Trigonal Ca2HgZnSe4 from first principles

This crystal was built from Mg2HgZnS4 (R3m; itself made from ZnS by substitution) by replacing Mg by Ca, then replacing S by Se.

Method
Our DFT code relaxed the cell in r2SCAN, with our DFT code's soft PAW datasets, plane waves to 500 eV, Gaussian smearing of 0.02 eV. That geometry also served for G0W0@HSE06 (VASP). A copy was also relaxed with PBEsol (our DFT code).

Computing times, on virtual CPUs of a shared AMD EPYC server
Method | k-points | One run
r2SCAN (our DFT code) | 7×7×7 | 2.2 min on 1 CPU
PBEsol (our DFT code) | 7×7×7 | 76 s on 1 CPU
DD-r2SCANH (our DFT code) | 4×4×4 | 2.1 min on 4 CPUs
HSE06 (our DFT code) | 4×4×4 | 1.7 min on 2 CPUs
G0W0@HSE06 (VASP) | 3×3×3 | not given
evGW0@r2SCAN (VASP) | 3×3×3 | not given
One run is the wall time to compute the 8-atom cell from scratch, at fixed geometry with those k-points, plus any analysis of its bands, orbitals and charges, which differs between methods. One run of DD-r2SCANH (our DFT code) leaves out the run for its permittivity. Semilocal runs correct the energies, forces and stresses of HSE06 (our DFT code) for a coarse k-mesh, and a single run's time leaves them out.

The G0W0@HSE06 gap is rough, as its basis and k-mesh aren't fully converged. Spin-orbit coupling is left out of the properties listed below, though the crystal holds Hg.

Structure
The crystal is trigonal (R3m). Its primitive cell in JSON:
{"lattice_angstrom": [[4.3601, 0.0, 0.0], [-2.18, -3.7759, 0.0], [0.0, 2.5173, -14.7421]], "species": ["Ca", "Ca", "Se", "Se", "Se", "Se", "Zn", "Hg"], "fractional": [[0.4958, 0.9917, 0.4875], [0.2532, 0.5065, 0.7597], [0.0663, 0.1326, 0.1988], [0.8031, 0.6063, 0.4094], [0.5598, 0.1196, 0.6793], [0.3176, 0.6353, 0.9529], [0.7478, 0.4957, 0.2435], [0.0063, 0.0125, 0.0188]]}

Properties
Property | r2SCAN | G0W0@HSE06 | PBEsol
Band gap (eV) | 1.00 | 1.77 | 0.60
Formation energy (eV/atom) | −1.217 | n/a | −1.021
Volume per atom (Å³) | 30.34 | n/a | 29.57
Harmonic-mean electron mass (m_e) | 0.150 | n/a | 0.105

In r2SCAN the gap is direct; the valence edge is mainly Se p. The self-consistent evGW0@r2SCAN in the program VASP gives a band gap of 1.58 eV. VdW-DF2 in the program VASP disagrees on the volume per atom, giving 33.44 Å³.

Stability
At 0 K, r2SCAN finds a vibration that is very soft or unstable.